Relaxed structures: HfNbS4

The amount of Bi in HfNbS4 was varied, by putting it in place of one S atom (next to 3 Nb) in cells of 24 and 6 atoms. In each cell the atoms and the lattice relaxed.

HfNbS4 (P-3m1), relaxed in r2SCAN+rVV10 (VASP):
{"group": "P-3m1", "cell": {"a": 3.513, "c": 11.767}, "sites": [["Hf", "1a", 0, 0, 0], ["Nb", "1b", 0, 0, 0.5], ["S", "2d", "1/3", "2/3", 0.1261], ["S", "2d", "1/3", "2/3", 0.6257]]}

Bi substituting for S (next to 3 Nb) in HfNbS4 (P-3m1), 6.25% Bi, relaxed in r2SCAN+D3(BJ) (VASP):
{"group": "P3m1", "cell": {"a": 7.011, "c": 12.057}, "sites": [["Bi", "1a", 0, 0, 0.3406], ["Hf", "1c", "2/3", "1/3", 0.9941], ["Hf", "3d", 0.1669, 0.3339, 0.9936], ["Nb", "1c", "2/3", "1/3", 0.5081], ["Nb", "3d", 0.1732, 0.3464, 0.5134], ["S", "1a", 0, 0, 0.8713], ["S", "1b", "1/3", "2/3", 0.1181], ["S", "1b", "1/3", "2/3", 0.6346], ["S", "3d", 0.3321, 0.1661, 0.6292], ["S", "3d", 0.3335, 0.1668, 0.1175], ["S", "3d", 0.5002, 0.0004, 0.8708], ["S", "3d", 0.5017, 0.0035, 0.3866]]}

Bi substituting for S (next to 3 Nb) in HfNbS4 (P-3m1), 6.25% Bi, relaxed in PBE+D3(BJ) (GPAW):
{"group": "P3m1", "cell": {"a": 6.939, "c": 11.766}, "sites": [["Bi", "1a", 0, 0, 0.3344], ["Hf", "1c", "2/3", "1/3", 0.9962], ["Hf", "3d", 0.1671, 0.3342, 0.9938], ["Nb", "1c", "2/3", "1/3", 0.5071], ["Nb", "3d", 0.1743, 0.3486, 0.5131], ["S", "1a", 0, 0, 0.8658], ["S", "1b", "1/3", "2/3", 0.1248], ["S", "1b", "1/3", "2/3", 0.6397], ["S", "3d", 0.3323, 0.1662, 0.1249], ["S", "3d", 0.3324, 0.1662, 0.6329], ["S", "3d", 0.5008, 0.0017, 0.8654], ["S", "3d", 0.5015, 0.003, 0.3806]]}

Bi substituting for S (next to 3 Nb) in HfNbS4 (P-3m1), 6.25% Bi, relaxed in rev-vdW-DF2 (CP2K):
{"group": "P3m1", "cell": {"a": 7.003, "c": 12.071}, "sites": [["Bi", "1a", 0, 0, 0.3375], ["Hf", "1c", "2/3", "1/3", 0.9927], ["Hf", "3d", 0.167, 0.334, 0.9933], ["Nb", "1c", "2/3", "1/3", 0.5086], ["Nb", "3d", 0.1741, 0.3481, 0.5145], ["S", "1a", 0, 0, 0.8694], ["S", "1b", "1/3", "2/3", 0.1196], ["S", "1b", "1/3", "2/3", 0.6386], ["S", "3d", 0.3322, 0.1661, 0.6322], ["S", "3d", 0.3345, 0.1672, 0.1184], ["S", "3d", 0.5, 0, 0.8684], ["S", "3d", 0.5016, 0.0033, 0.3844]]}

Bi substituting for S (next to 3 Nb) in HfNbS4 (P-3m1), 25% Bi, relaxed in r2SCAN+D3(BJ) (VASP):
6
Lattice="3.5179 0 0 -1.7589 3.0466 0 0 0 12.6823" pbc="T T T"
S 0 2.031 1.33
Bi 1.759 1.016 4.559
Nb 0 0 6.792
S 0 2.031 8.147
S 1.759 1.016 11.043
Hf 0 0 12.518

Bi substituting for S (next to 3 Nb) in HfNbS4 (P-3m1), 25% Bi, relaxed in PBE+D3(BJ) (GPAW):
6
Lattice="3.4762 0 0 -1.7381 3.0105 0 0 0 12.4094" pbc="T T T"
S 0 2.007 1.388
Bi 1.738 1.003 4.37
Nb 0 0 6.639
S 0 2.007 8.031
S 1.738 1.003 10.745
Hf 0 0 12.26

Bi substituting for S (next to 3 Nb) in HfNbS4 (P-3m1), 25% Bi, relaxed in r2SCAN+rVV10 (VASP):
6
Lattice="3.5277 0 0 -1.7639 3.0551 0 0 0 12.7398" pbc="T T T"
S 0 2.037 1.332
Bi 1.764 1.018 4.573
Nb 0 0 6.817
S 0 2.037 8.188
S 1.764 1.018 11.103
Hf 0 0 12.578

Bi substituting for S (next to 3 Nb) in HfNbS4 (P-3m1), 25% Bi, relaxed in rev-vdW-DF2 (CP2K):
6
Lattice="3.5252 0 0 -1.7626 3.0529 0 0 0 12.7058" pbc="T T T"
S 0 2.035 1.332
Bi 1.763 1.018 4.532
Nb 0 0 6.828
S 0 2.035 8.217
S 1.763 1.018 11.035
Hf 0 0 12.526
